Relaxed structures: Na2AgTlF6

One point defect at a time was put into Na2AgTlF6: Na vacancy (site 2 of 2); Tl-on-Na antisite (site 2 of 2); Tl interstitial. The perfect cell has 30 atoms. Its lattice was held, and the atoms relaxed.

Na2AgTlF6 (R3), relaxed in vdW-DF3-opt2 (Quantum ESPRESSO):
{"group": "R3", "cell": {"a": 5.856, "c": 15.284}, "sites": [["Ag", "3a", 0, 0, 0.7849], ["F", "9b", 0.0136, 0.3618, 0.5676], ["F", "9b", 0.0594, 0.6868, 0.0623], ["Na", "3a", 0, 0, 0.5074], ["Na", "3a", 0, 0, 0.9995], ["Tl", "3a", 0, 0, 0.2983]]}

Na2AgTlF6 (R3), relaxed in r2SCAN+D3(BJ)-ATM (our DFT code):
{"group": "R3", "cell": {"a": 5.814, "c": 15.122}, "sites": [["Ag", "3a", 0, 0, 0.7843], ["F", "9b", 0.0122, 0.3607, 0.5682], ["F", "9b", 0.0628, 0.6898, 0.0622], ["Na", "3a", 0, 0, 0.5072], ["Na", "3a", 0, 0, 0.9989], ["Tl", "3a", 0, 0, 0.2983]]}

A neutral Na vacancy (site 2 of 2) in Na2AgTlF6 (R3), 30-atom cell, spin-polarized, relaxed in r2SCAN (our DFT code):
29
Lattice="2.9135 5.0463 0 2.9135 -5.0463 0 0 0 -15.2498" pbc="T T T"
Na 0 0 -15.186
F 3.702 -3.138 -14.291
F 1.258 -1.637 -14.291
F 3.78 -0.271 -14.291
Ag 2.913 1.682 -13.341
Na 2.913 -1.682 -12.48
F 1.859 0.216 -11.72
F 4.711 1.502 -11.72
F 2.171 3.328 -11.72
Tl 0 0 -10.587
Na 2.913 1.682 -10.176
F 3.702 -3.378 -9.429
F 1.05 -1.517 -9.429
F 3.988 -0.151 -9.429
Ag 2.913 -1.682 -8.162
F 1.841 -2.984 -6.652
F 4.577 -1.96 -6.652
F 2.322 -0.103 -6.652
Tl 2.913 1.682 -5.623
Na 2.913 -1.682 -5.023
F 3.676 0.232 -4.117
F 1.277 1.747 -4.117
F 3.788 3.067 -4.117
Ag 0 0 -3.225
Na 2.913 1.682 -2.422
F 2.086 -3.427 -1.475
F 4.838 -1.526 -1.475
F 1.816 -0.093 -1.475
Tl 2.913 -1.682 -0.495

A neutral Na vacancy (site 2 of 2) in Na2AgTlF6 (R3), 30-atom cell, spin-polarized, relaxed in PBEsol (our DFT code):
29
Lattice="2.9195 5.0567 0 2.9195 -5.0567 0 0 0 -15.4069" pbc="T T T"
Na 0 0 -15.316
F 3.766 -3.128 -14.453
F 1.247 -1.697 -14.453
F 3.746 -0.231 -14.453
Ag 2.919 1.686 -13.423
Na 2.919 -1.686 -12.586
F 1.85 0.236 -11.854
F 4.709 1.484 -11.854
F 2.199 3.336 -11.854
Tl 0 0 -10.688
Na 2.919 1.686 -10.239
F 3.683 -3.367 -9.54
F 1.082 -1.506 -9.54
F 3.994 -0.184 -9.54
Ag 2.919 -1.686 -8.236
F 1.825 -2.952 -6.727
F 4.563 -2 -6.727
F 2.37 -0.105 -6.727
Tl 2.919 1.686 -5.677
Na 2.919 -1.686 -5.066
F 3.741 0.253 -4.169
F 1.268 1.69 -4.169
F 3.749 3.114 -4.169
Ag 0 0 -3.208
Na 2.919 1.686 -2.452
F 2.125 -3.433 -1.51
F 4.83 -1.5 -1.51
F 1.803 -0.124 -1.51
Tl 2.919 -1.686 -0.49

A neutral Na vacancy (site 2 of 2) in Na2AgTlF6 (R3), 30-atom cell, spin-polarized, relaxed in r2SCAN+D3(BJ)-ATM (our DFT code):
29
Lattice="2.9069 5.0349 0 2.9069 -5.0349 0 0 0 -15.122" pbc="T T T"
Na 0 0 -15.06
F 3.686 -3.134 -14.166
F 1.257 -1.625 -14.166
F 3.778 -0.276 -14.166
Ag 2.907 1.678 -13.245
Na 2.907 -1.678 -12.374
F 1.859 0.213 -11.626
F 4.7 1.503 -11.626
F 2.162 3.318 -11.626
Tl 0 0 -10.499
Na 2.907 1.678 -10.096
F 3.703 -3.373 -9.341
F 1.041 -1.52 -9.341
F 3.977 -0.142 -9.341
Ag 2.907 -1.678 -8.093
F 1.854 -3.005 -6.596
F 4.582 -1.927 -6.596
F 2.285 -0.104 -6.596
Tl 2.907 1.678 -5.583
Na 2.907 -1.678 -4.979
F 3.657 0.226 -4.075
F 1.274 1.755 -4.075
F 3.79 3.054 -4.075
Ag 0 0 -3.218
Na 2.907 1.678 -2.395
F 2.077 -3.426 -1.465
F 4.835 -1.524 -1.465
F 1.809 -0.086 -1.465
Tl 2.907 -1.678 -0.5

A neutral Tl-on-Na antisite (site 2 of 2) in Na2AgTlF6 (R3), 30-atom cell, relaxed in r2SCAN (our DFT code):
30
Lattice="2.9135 5.0463 0 2.9135 -5.0463 0 0 0 -15.2498" pbc="T T T"
Na 0 0 -15.222
F 3.628 -3.162 -14.305
F 1.275 -1.56 -14.305
F 3.838 -0.324 -14.305
Ag 2.913 1.682 -13.527
Na 2.913 -1.682 -12.619
F 1.935 0.152 -11.778
F 4.728 1.599 -11.778
F 2.078 3.295 -11.778
Tl 0 0 -10.837
Na 2.913 1.682 -10.301
F 4.161 0.079 -9.4
F 0.901 1.404 -9.4
F 3.678 3.564 -9.4
Ag 2.913 -1.682 -8.453
Tl 0 0 -7.266
F 1.664 -2.737 -6.623
F 4.452 -2.237 -6.623
F 2.625 -0.073 -6.623
Tl 2.913 1.682 -5.432
Na 2.913 -1.682 -5.015
F 3.622 0.182 -3.98
F 1.26 1.819 -3.98
F 3.858 3.045 -3.98
Ag 0 0 -3.192
Na 2.913 1.682 -2.302
F 2.068 -3.436 -1.45
F 4.855 -1.537 -1.45
F 1.817 -0.073 -1.45
Tl 2.913 -1.682 -0.517

A neutral Tl-on-Na antisite (site 2 of 2) in Na2AgTlF6 (R3), 30-atom cell, relaxed in PBEsol (our DFT code):
30
Lattice="2.9195 5.0567 0 2.9195 -5.0567 0 0 0 -15.4069" pbc="T T T"
Na 0 0 -15.357
F 3.685 -3.157 -14.466
F 1.263 -1.613 -14.466
F 3.811 -0.287 -14.466
Ag 2.919 1.686 -13.611
Na 2.919 -1.686 -12.744
F 1.921 0.174 -11.918
F 4.727 1.576 -11.918
F 2.11 3.306 -11.918
Tl 0 0 -10.938
Na 2.919 1.686 -10.395
F 4.139 0.01 -9.523
F 0.859 1.467 -9.523
F 3.761 3.579 -9.523
Ag 2.919 -1.686 -8.446
Tl 0 0 -7.414
F 1.719 -2.818 -6.664
F 4.501 -2.159 -6.664
F 2.539 -0.079 -6.664
Tl 2.919 1.686 -5.489
Na 2.919 -1.686 -5.024
F 3.689 0.202 -4.047
F 1.25 1.761 -4.047
F 3.82 3.094 -4.047
Ag 0 0 -3.167
Na 2.919 1.686 -2.331
F 2.094 -3.438 -1.483
F 4.849 -1.524 -1.483
F 1.815 -0.095 -1.483
Tl 2.919 -1.686 -0.513

A neutral Tl-on-Na antisite (site 2 of 2) in Na2AgTlF6 (R3), 30-atom cell, relaxed in vdW-DF3-opt2 (Quantum ESPRESSO):
30
Lattice="2.9281 5.0716 0 2.9281 -5.0716 0 0 0 -15.2843" pbc="T T T"
Na 0 0 -15.248
F 3.659 -3.183 -14.329
F 1.27 -1.577 -14.329
F 3.855 -0.311 -14.329
Ag 2.928 1.691 -13.552
Na 2.928 -1.691 -12.638
F 1.956 0.155 -11.803
F 4.744 1.617 -11.803
F 2.084 3.3 -11.803
Tl 0 0 -10.856
Na 2.928 1.691 -10.304
F 4.171 0.075 -9.4
F 0.908 1.422 -9.4
F 3.706 3.574 -9.4
Ag 2.928 -1.691 -8.485
Tl 0 0 -7.262
F 1.701 -2.777 -6.657
F 4.482 -2.21 -6.657
F 2.601 -0.085 -6.657
Tl 2.928 1.691 -5.463
Na 2.928 -1.691 -5.024
F 3.652 0.175 -3.993
F 1.253 1.822 -3.993
F 3.879 3.075 -3.993
Ag 0 0 -3.214
Na 2.928 1.691 -2.311
F 2.077 -3.465 -1.467
F 4.89 -1.54 -1.467
F 1.817 -0.067 -1.467
Tl 2.928 -1.691 -0.528

A neutral Tl-on-Na antisite (site 2 of 2) in Na2AgTlF6 (R3), 30-atom cell, relaxed in r2SCAN+D3(BJ)-ATM (our DFT code):
30
Lattice="2.9069 5.0349 0 2.9069 -5.0349 0 0 0 -15.122" pbc="T T T"
Na 0 0 -15.098
F 3.614 -3.158 -14.18
F 1.272 -1.551 -14.18
F 3.835 -0.326 -14.18
Ag 2.907 1.678 -13.425
Na 2.907 -1.678 -12.51
F 1.939 0.149 -11.671
F 4.716 1.605 -11.671
F 2.066 3.282 -11.671
Tl 0 0 -10.743
Na 2.907 1.678 -10.201
F 4.161 0.098 -9.297
F 0.911 1.383 -9.297
F 3.649 3.554 -9.297
Ag 2.907 -1.678 -8.418
Tl 0 0 -7.169
F 1.653 -2.717 -6.588
F 4.433 -2.244 -6.588
F 2.634 -0.073 -6.588
Tl 2.907 1.678 -5.395
Na 2.907 -1.678 -4.986
F 3.599 0.174 -3.94
F 1.258 1.831 -3.94
F 3.864 3.029 -3.94
Ag 0 0 -3.199
Na 2.907 1.678 -2.276
F 2.063 -3.435 -1.444
F 4.85 -1.53 -1.444
F 1.807 -0.069 -1.444
Tl 2.907 -1.678 -0.524

A neutral Tl-on-Na antisite (site 2 of 2) in Na2AgTlF6 (R3), 30-atom cell, relaxed in HSE06 (our DFT code):
30
Lattice="2.9328 5.0798 0 2.9328 -5.0798 0 0 0 -15.6001" pbc="T T T"
Na 0 0 -15.559
F 3.656 -3.172 -14.664
F 1.291 -1.58 -14.664
F 3.852 -0.328 -14.664
Ag 2.933 1.693 -13.828
Na 2.933 -1.693 -12.909
F 1.904 0.14 -12.058
F 4.792 1.579 -12.058
F 2.102 3.361 -12.058
Tl 0 0 -11.08
Na 2.933 1.693 -10.584
F 4.173 0.05 -9.689
F 0.889 1.441 -9.689
F 3.736 3.589 -9.689
Ag 2.933 -1.693 -8.598
Tl 0 0 -7.515
F 1.699 -2.83 -6.687
F 4.534 -2.193 -6.687
F 2.565 -0.056 -6.687
Tl 2.933 1.693 -5.531
Na 2.933 -1.693 -5.091
F 3.678 0.213 -4.104
F 1.279 1.788 -4.104
F 3.842 3.079 -4.104
Ag 0 0 -3.201
Na 2.933 1.693 -2.359
F 2.081 -3.412 -1.462
F 4.847 -1.572 -1.462
F 1.87 -0.096 -1.462
Tl 2.933 -1.693 -0.496

A neutral Tl interstitial in Na2AgTlF6 (R3), 30-atom cell, spin-polarized, relaxed in r2SCAN (our DFT code):
31
Lattice="2.9135 5.0463 0 2.9135 -5.0463 0 0 0 -15.2498" pbc="T T T"
Na 0.019 -0.02 -14.817
F 1.316 -1.49 -13.964
F 3.922 -0.41 -13.97
F 3.547 -3.217 -13.94
Ag 2.93 1.665 -13.568
Na 2.931 -1.686 -12.286
F 1.983 0.217 -11.732
F 4.661 1.593 -11.735
F 2.145 3.244 -11.743
Tl 0.015 0.009 -10.931
Na 2.923 1.694 -10.244
F 0.832 -1.437 -9.452
F 4.161 0.011 -9.465
F 0.845 1.457 -9.466
Ag 2.922 -1.633 -8.365
Na 2.914 -5.028 -7.962
F 2.168 -3.223 -6.762
F 4.643 -1.436 -6.656
F 1.786 -0.238 -6.615
Tl 2.883 1.712 -5.832
Na 2.873 -1.656 -5.15
Ag 5.707 0.132 -5.228
F 3.546 0.141 -4.073
F 1.236 1.884 -4.108
F 3.895 2.985 -4.088
Tl 0.062 -0.107 -2.604
Na 2.935 1.634 -2.481
F 4.781 1.685 -1.055
F 2.063 0.052 -1.032
F 1.998 3.187 -1.023
Tl 2.936 -1.721 -0.156

A neutral Tl interstitial in Na2AgTlF6 (R3), 30-atom cell, spin-polarized, relaxed in PBEsol (our DFT code):
31
Lattice="2.9195 5.0567 0 2.9195 -5.0567 0 0 0 -15.4069" pbc="T T T"
Na 0.017 -0.021 -14.98
F 3.604 -3.21 -14.121
F 1.301 -1.544 -14.14
F 3.893 -0.376 -14.147
Ag 2.935 1.666 -13.622
Na 2.938 -1.695 -12.43
F 1.973 0.217 -11.854
F 4.679 1.572 -11.853
F 2.161 3.259 -11.859
Tl 0.019 0.002 -10.998
Na 2.935 1.692 -10.325
F 3.747 -3.572 -9.551
F 0.886 -1.438 -9.535
F 4.156 -0.036 -9.541
Ag 2.942 -1.637 -8.39
Na 0.011 0.014 -8.036
F 2.15 -3.207 -6.853
F 4.667 -1.464 -6.718
F 1.801 -0.212 -6.671
Tl 2.903 1.714 -5.846
Ag 5.702 0.144 -5.296
Na 2.875 -1.653 -5.182
F 1.223 1.851 -4.173
F 3.58 0.144 -4.103
F 3.88 3.016 -4.124
Tl 2.971 4.965 -2.668
Na 2.936 1.641 -2.494
F 2.023 0.019 -1.089
F 4.835 1.674 -1.11
F 1.984 3.253 -1.09
Tl 2.938 -1.722 -0.181

A neutral Tl interstitial in Na2AgTlF6 (R3), 30-atom cell, spin-polarized, relaxed in r2SCAN+D3(BJ)-ATM (our DFT code):
31
Lattice="2.9069 5.0349 0 2.9069 -5.0349 0 0 0 -15.122" pbc="T T T"
Na 0.019 -0.019 -14.684
F 3.528 -3.215 -13.799
F 1.315 -1.474 -13.828
F 3.922 -0.411 -13.833
Ag 2.922 1.664 -13.488
Na 2.922 -1.679 -12.157
F 2.14 3.228 -11.653
F 1.983 0.225 -11.64
F 4.636 1.597 -11.642
Tl 0.011 0.012 -10.865
Na 2.912 1.693 -10.159
F 3.746 -3.577 -9.395
F 4.146 0.014 -9.396
F 3.732 3.603 -9.381
Ag 2.909 -1.63 -8.314
Na 2.9 -5.015 -7.904
F 2.165 -3.22 -6.705
F 4.628 -1.434 -6.613
F 1.786 -0.245 -6.575
Tl 2.874 1.707 -5.796
Ag 5.707 0.122 -5.181
Na 2.872 -1.657 -5.111
F 1.236 1.882 -4.057
F 3.89 2.98 -4.053
F 3.543 0.139 -4.041
Tl 2.969 4.924 -2.567
Na 2.931 1.63 -2.463
F 2.07 0.062 -1.012
F 4.762 1.681 -1.036
F 2.005 3.164 -0.992
Tl 2.932 -1.717 -0.146
